Relaxed structures from a DFT study of 3C-SiC (F-43m) with Ga on 0.926% of the C sites (4.5×10²⁰ cm⁻³); periodic array of neutral dopants, at the undoped r2SCAN lattice

They can include metastable forms, forms that only their symmetry keeps from distorting, and reference structures, such as a clean host or a free molecule. Many lattices were held, and may come from another functional.

A doped cell (107 C, 1 Ga and 108 Si atoms, net moment 1 μB), relaxed in r2SCAN on the undoped crystal's lattice:
216
Lattice="13.07 0 0 0 13.07 0 0 0 13.07" pbc="T T T"
Si 4.368 0.003 0.003
Si 8.711 0.003 0.003
Si 2.181 2.189 0.003
Si 6.539 2.184 0.002
Si 10.854 2.217 0.005
Si 4.362 4.361 0.002
Si 8.704 4.366 0.003
Si 13.067 4.359 0.003
Si 2.181 6.533 0.003
Si 6.545 6.525 0.003
Si 10.886 6.531 0.002
Si 4.395 8.675 0.005
Si 8.709 8.708 0.002
Si 13.067 8.702 0.003
Si 6.537 10.889 0.003
Si 10.881 10.889 0.003
Si 12.905 0.165 0.165
Si 2.343 10.727 0.165
C 5.452 1.093 1.093
C 9.792 1.097 1.097
C 3.272 3.274 1.093
C 7.623 3.272 1.093
C 11.973 3.278 1.097
C 1.089 5.446 1.092
C 5.45 5.445 1.093
C 9.798 5.447 1.093
C 3.275 7.613 1.097
C 7.625 7.62 1.093
C 11.977 7.618 1.093
C 5.457 9.795 1.097
C 9.796 9.798 1.093
C 7.624 11.981 1.092
C 1.091 1.151 1.151
C 1.088 9.741 1.151
C 3.329 11.982 1.151
C 11.919 11.979 1.151
Si 2.181 0.003 2.189
Si 6.539 0.002 2.184
Si 10.854 0.005 2.217
Si 4.359 2.18 2.18
Si 8.707 2.185 2.185
Si 13.065 2.217 2.217
Si 2.181 4.361 2.184
Si 6.535 4.357 2.182
Si 10.885 4.363 2.185
Si 4.363 6.528 2.185
Si 8.713 6.535 2.182
Si 13.068 6.531 2.184
Si 2.184 8.675 2.217
Si 6.542 8.707 2.185
Si 10.89 8.711 2.18
Si 4.395 10.887 2.217
Si 8.709 10.889 2.184
Si 13.067 10.889 2.189
C 3.272 1.093 3.274
C 7.623 1.093 3.272
C 11.973 1.097 3.278
C 1.091 3.29 3.29
C 5.447 3.269 3.269
C 9.799 3.271 3.271
C 3.272 5.445 3.272
C 7.624 5.446 3.269
C 11.977 5.447 3.272
C 1.088 7.601 3.29
C 5.449 7.621 3.271
C 9.801 7.623 3.269
C 3.275 9.795 3.278
C 7.625 9.798 3.272
C 11.977 9.798 3.274
C 1.089 11.981 3.269
C 5.469 11.982 3.29
C 9.78 11.979 3.29
Si 4.362 0.002 4.361
Si 8.704 0.003 4.366
Si 13.067 0.003 4.359
Si 2.181 2.184 4.361
Si 6.535 2.182 4.357
Si 10.885 2.185 4.363
Si 4.36 4.357 4.357
Si 8.711 4.359 4.359
Si 13.067 4.366 4.366
Si 2.181 6.525 4.366
Si 6.537 6.533 4.359
Si 10.888 6.535 4.357
Si 4.363 8.707 4.363
Si 8.713 8.71 4.357
Si 13.068 8.708 4.361
Si 2.181 10.889 4.359
Si 6.545 10.889 4.366
Si 10.886 10.889 4.361
C 1.089 1.092 5.446
C 5.45 1.093 5.445
C 9.798 1.093 5.447
C 3.272 3.272 5.445
C 7.624 3.269 5.446
C 11.977 3.272 5.447
C 1.089 5.446 5.446
C 5.448 5.446 5.446
C 9.801 5.446 5.446
C 3.272 7.62 5.447
C 7.624 7.622 5.446
C 11.977 7.62 5.445
C 1.089 9.8 5.446
C 5.45 9.798 5.447
C 9.798 9.798 5.445
C 3.27 11.981 5.446
C 7.624 11.981 5.446
C 11.979 11.981 5.446
Si 2.181 0.003 6.533
Si 6.545 0.003 6.525
Si 10.886 0.002 6.531
Si 4.363 2.185 6.528
Si 8.713 2.182 6.535
Si 13.068 2.184 6.531
Si 2.181 4.366 6.525
Si 6.537 4.359 6.533
Si 10.888 4.357 6.535
Si 4.36 6.535 6.535
Si 8.711 6.533 6.533
Si 13.067 6.525 6.525
Si 2.181 8.708 6.531
Si 6.535 8.71 6.535
Si 10.885 8.707 6.528
Si 4.362 10.889 6.531
Si 8.704 10.889 6.525
Si 13.067 10.889 6.533
C 3.275 1.097 7.613
C 7.625 1.093 7.62
C 11.977 1.093 7.618
C 1.088 3.29 7.601
C 5.449 3.271 7.621
C 9.801 3.269 7.623
C 3.272 5.447 7.62
C 7.624 5.446 7.622
C 11.977 5.445 7.62
C 1.091 7.601 7.601
C 5.447 7.623 7.623
C 9.799 7.621 7.621
C 3.272 9.798 7.618
C 7.623 9.798 7.62
C 11.973 9.795 7.613
C 1.089 11.981 7.622
C 5.469 11.979 7.601
C 9.78 11.982 7.601
Si 4.395 0.005 8.675
Si 8.709 0.002 8.708
Si 13.067 0.003 8.702
Si 2.184 2.217 8.675
Si 6.542 2.185 8.707
Si 10.89 2.18 8.711
Si 4.363 4.363 8.707
Si 8.713 4.357 8.71
Si 13.068 4.361 8.708
Si 2.181 6.531 8.708
Si 6.535 6.535 8.71
Si 10.885 6.528 8.707
Si 4.359 8.711 8.711
Si 8.707 8.707 8.707
Si 13.065 8.675 8.675
Si 2.181 10.889 8.702
Si 6.539 10.889 8.708
Si 10.854 10.887 8.675
C 1.088 1.151 9.741
C 1.091 9.741 9.741
C 3.329 11.979 9.741
C 11.919 11.982 9.741
C 5.457 1.097 9.795
C 9.796 1.093 9.798
C 3.275 3.278 9.795
C 7.625 3.272 9.798
C 11.977 3.274 9.798
C 1.089 5.446 9.8
C 5.45 5.447 9.798
C 9.798 5.445 9.798
C 3.272 7.618 9.798
C 7.623 7.62 9.798
C 11.973 7.613 9.795
C 5.452 9.798 9.798
C 9.792 9.795 9.795
C 7.624 11.981 9.8
Si 2.343 0.165 10.727
Si 12.905 10.727 10.727
Si 6.537 0.003 10.889
Si 10.881 0.003 10.889
Si 4.395 2.217 10.887
Si 8.709 2.184 10.889
Si 13.067 2.189 10.889
Si 2.181 4.359 10.889
Si 6.545 4.366 10.889
Si 10.886 4.361 10.889
Si 4.362 6.531 10.889
Si 8.704 6.525 10.889
Si 13.067 6.533 10.889
Si 2.181 8.702 10.889
Si 6.539 8.708 10.889
Si 10.854 8.675 10.887
Si 4.368 10.889 10.889
Si 8.711 10.889 10.889
C 7.624 1.092 11.981
C 3.329 1.151 11.982
C 11.919 1.151 11.979
C 1.089 3.269 11.981
C 5.469 3.29 11.982
C 9.78 3.29 11.979
C 3.27 5.446 11.981
C 7.624 5.446 11.981
C 11.979 5.446 11.981
C 1.089 7.622 11.981
C 5.469 7.601 11.979
C 9.78 7.601 11.982
C 3.329 9.741 11.979
C 11.919 9.741 11.982
C 7.624 9.8 11.981
Ga 1.089 11.981 11.981
C 5.448 11.981 11.981
C 9.801 11.981 11.981
